Relaxed structures: AuAgHg2

Biaxial strain was applied to AuAgHg2 in the (001) plane. Positive strain is tensile. Indices refer to the conventional cell of the ordered crystal (Pmm2). The atoms and the rest of the lattice relaxed, so that the only stress is the imposed one.

AuAgHg2 (Pmm2), -0.75% biaxial strain in the (001) plane, relaxed in PBEsol:
{"group": "Pmm2", "cell": {"a": 3.035, "b": 4.706, "c": 5.243}, "sites": [["Ag", "1d", 0.5, 0.5, 0.1662], ["Au", "1c", 0.5, 0, 0.8369], ["Hg", "1a", 0, 0, 0.3228], ["Hg", "1b", 0, 0.5, 0.6741]]}

AuAgHg2 (Pmm2), -1.5% biaxial strain in the (001) plane, relaxed in PBEsol:
{"group": "Pmm2", "cell": {"a": 3.012, "b": 4.671, "c": 5.303}, "sites": [["Ag", "1d", 0.5, 0.5, 0.1652], ["Au", "1c", 0.5, 0, 0.838], ["Hg", "1a", 0, 0, 0.3236], ["Hg", "1b", 0, 0.5, 0.6732]]}

AuAgHg2 (Pmm2), -2.25% biaxial strain in the (001) plane, relaxed in PBEsol:
{"group": "Pmm2", "cell": {"a": 2.989, "b": 4.635, "c": 5.379}, "sites": [["Ag", "1d", 0.5, 0.5, 0.1636], ["Au", "1c", 0.5, 0, 0.84], ["Hg", "1a", 0, 0, 0.3243], ["Hg", "1b", 0, 0.5, 0.6721]]}

AuAgHg2 (Pmm2), -2.25% biaxial strain in the (001) plane, other dimensions held, relaxed in PBEsol:
{"group": "Pmm2", "cell": {"a": 2.989, "b": 4.635, "c": 5.18}, "sites": [["Ag", "1d", 0.5, 0.5, 0.1663], ["Au", "1c", 0.5, 0, 0.8368], ["Hg", "1a", 0, 0, 0.3242], ["Hg", "1b", 0, 0.5, 0.6727]]}
